Relaxed structures: BiSbSTe2

In BiSbSTe2, every Bi atom was replaced by Sc, Ga, As or In. Each began in the structure of BiSbSTe2, and the atoms and the lattice relaxed within its symmetry.

GaSbSTe2 (Pm), relaxed in PBEsol (VASP):
{"group": "Pm", "cell": {"a": 6.926, "b": 4.098, "c": 10.306, "beta": 105.3}, "sites": [["Ga", "1a", 0.8763, 0, 0.2299], ["Ga", "1b", 0.3532, 0.5, 0.2369], ["S", "1a", 0.4467, 0, 0.6546], ["S", "1b", 0.0672, 0.5, 0.3165], ["Sb", "1a", 0.2022, 0, 0.7977], ["Sb", "1b", 0.6776, 0.5, 0.7949], ["Te", "1a", 0.5837, 0, 0.3616], ["Te", "1a", 0.9245, 0, 0.9874], ["Te", "1b", 0.4303, 0.5, 0.0024], ["Te", "1b", 0.9385, 0.5, 0.6182]]}

InSbSTe2 (Pm), held on the lattice of BiSbSTe2, relaxed in PBEsol (VASP):
{"group": "Pm", "cell": {"a": 7.259, "b": 4.196, "c": 10.377, "beta": 104.71}, "sites": [["In", "1a", 0.608, 0, 0.7991], ["In", "1b", 0.0828, 0.5, 0.7995], ["S", "1a", 0.7767, 0, 0.3176], ["S", "1b", 0.7233, 0.5, 0.6896], ["Sb", "1a", 0.4152, 0, 0.1955], ["Sb", "1b", 0.8897, 0.5, 0.1923], ["Te", "1a", 0.2092, 0, 0.6511], ["Te", "1a", 0.998, 0, 0.9998], ["Te", "1b", 0.3017, 0.5, 0.3647], ["Te", "1b", 0.4954, 0.5, 0.9909]]}
